Relaxed structures: Sc2Ti3N4

Biaxial strain was applied to Sc2Ti3N4 in the (0001) plane. Positive strain is tensile. Indices refer to the conventional cell of the ordered crystal (P-3m1). The atoms and the rest of the lattice relaxed, so that the only stress is the imposed one.

Sc2Ti3N4 (P-3m1), relaxed in optPBE-vdW (VASP):
{"group": "P-3m1", "cell": {"a": 3.084, "c": 12.474}, "sites": [["N", "2c", 0, 0, 0.3131], ["N", "2d", "1/3", "2/3", 0.9045], ["Sc", "2d", "1/3", "2/3", 0.2039], ["Ti", "1a", 0, 0, 0], ["Ti", "2d", "1/3", "2/3", 0.5966]]}

Sc2Ti3N4 (P-3m1), -1% biaxial strain in the (0001) plane, relaxed in r2SCAN (VASP):
{"group": "P-3m1", "cell": {"a": 3.04, "c": 12.494}, "sites": [["N", "2c", 0, 0, 0.3125], ["N", "2d", "1/3", "2/3", 0.9049], ["Sc", "2d", "1/3", "2/3", 0.2043], ["Ti", "1a", 0, 0, 0], ["Ti", "2d", "1/3", "2/3", 0.5958]]}

Sc2Ti3N4 (P-3m1), -1% biaxial strain in the (0001) plane, relaxed in PBEsol (Quantum ESPRESSO):
{"group": "P-3m1", "cell": {"a": 3.012, "c": 12.387}, "sites": [["N", "2c", 0, 0, 0.3131], ["N", "2d", "1/3", "2/3", 0.9048], ["Sc", "2d", "1/3", "2/3", 0.204], ["Ti", "1a", 0, 0, 0], ["Ti", "2d", "1/3", "2/3", 0.5971]]}

Sc2Ti3N4 (P-3m1), -1% biaxial strain in the (0001) plane, relaxed in optPBE-vdW (VASP):
{"group": "P-3m1", "cell": {"a": 3.053, "c": 12.534}, "sites": [["N", "2c", 0, 0, 0.313], ["N", "2d", "1/3", "2/3", 0.9045], ["Sc", "2d", "1/3", "2/3", 0.2043], ["Ti", "1a", 0, 0, 0], ["Ti", "2d", "1/3", "2/3", 0.5958]]}

Sc2Ti3N4 (P-3m1), +1% biaxial strain in the (0001) plane, relaxed in r2SCAN (VASP):
{"group": "P-3m1", "cell": {"a": 3.101, "c": 12.381}, "sites": [["N", "2c", 0, 0, 0.3127], ["N", "2d", "1/3", "2/3", 0.9048], ["Sc", "2d", "1/3", "2/3", 0.2037], ["Ti", "1a", 0, 0, 0], ["Ti", "2d", "1/3", "2/3", 0.5971]]}

Sc2Ti3N4 (P-3m1), +1% biaxial strain in the (0001) plane, relaxed in PBEsol (Quantum ESPRESSO):
{"group": "P-3m1", "cell": {"a": 3.073, "c": 12.266}, "sites": [["N", "2c", 0, 0, 0.3132], ["N", "2d", "1/3", "2/3", 0.9048], ["Sc", "2d", "1/3", "2/3", 0.2034], ["Ti", "1a", 0, 0, 0], ["Ti", "2d", "1/3", "2/3", 0.5984]]}

Sc2Ti3N4 (P-3m1), +1% biaxial strain in the (0001) plane, relaxed in optPBE-vdW (VASP):
{"group": "P-3m1", "cell": {"a": 3.115, "c": 12.415}, "sites": [["N", "2c", 0, 0, 0.3132], ["N", "2d", "1/3", "2/3", 0.9044], ["Sc", "2d", "1/3", "2/3", 0.2035], ["Ti", "1a", 0, 0, 0], ["Ti", "2d", "1/3", "2/3", 0.5972]]}

Sc2Ti3N4 (P-3m1), +2% biaxial strain in the (0001) plane, relaxed in r2SCAN (VASP):
{"group": "P-3m1", "cell": {"a": 3.132, "c": 12.327}, "sites": [["N", "2c", 0, 0, 0.3127], ["N", "2d", "1/3", "2/3", 0.9048], ["Sc", "2d", "1/3", "2/3", 0.2033], ["Ti", "1a", 0, 0, 0], ["Ti", "2d", "1/3", "2/3", 0.5977]]}

Sc2Ti3N4 (P-3m1), +2% biaxial strain in the (0001) plane, relaxed in PBEsol (Quantum ESPRESSO):
{"group": "P-3m1", "cell": {"a": 3.103, "c": 12.209}, "sites": [["N", "2c", 0, 0, 0.3133], ["N", "2d", "1/3", "2/3", 0.9048], ["Sc", "2d", "1/3", "2/3", 0.2031], ["Ti", "1a", 0, 0, 0], ["Ti", "2d", "1/3", "2/3", 0.599]]}

Sc2Ti3N4 (P-3m1), +2% biaxial strain in the (0001) plane, relaxed in optPBE-vdW (VASP):
{"group": "P-3m1", "cell": {"a": 3.146, "c": 12.359}, "sites": [["N", "2c", 0, 0, 0.3133], ["N", "2d", "1/3", "2/3", 0.9044], ["Sc", "2d", "1/3", "2/3", 0.2032], ["Ti", "1a", 0, 0, 0], ["Ti", "2d", "1/3", "2/3", 0.5978]]}

Sc2Ti3N4 (P-3m1), +2% biaxial strain in the (0001) plane, other dimensions held, relaxed in r2SCAN (VASP):
{"group": "P-3m1", "cell": {"a": 3.132, "c": 12.435}, "sites": [["N", "2c", 0, 0, 0.3124], ["N", "2d", "1/3", "2/3", 0.9049], ["Sc", "2d", "1/3", "2/3", 0.2031], ["Ti", "1a", 0, 0, 0], ["Ti", "2d", "1/3", "2/3", 0.5981]]}

Sc2Ti3N4 (P-3m1), +2% biaxial strain in the (0001) plane, other dimensions held, relaxed in PBEsol (Quantum ESPRESSO):
{"group": "P-3m1", "cell": {"a": 3.103, "c": 12.325}, "sites": [["N", "2c", 0, 0, 0.313], ["N", "2d", "1/3", "2/3", 0.905], ["Sc", "2d", "1/3", "2/3", 0.2028], ["Ti", "1a", 0, 0, 0], ["Ti", "2d", "1/3", "2/3", 0.5996]]}

Sc2Ti3N4 (P-3m1), +2% biaxial strain in the (0001) plane, other dimensions held, relaxed in optPBE-vdW (VASP):
{"group": "P-3m1", "cell": {"a": 3.146, "c": 12.474}, "sites": [["N", "2c", 0, 0, 0.313], ["N", "2d", "1/3", "2/3", 0.9046], ["Sc", "2d", "1/3", "2/3", 0.203], ["Ti", "1a", 0, 0, 0], ["Ti", "2d", "1/3", "2/3", 0.5983]]}
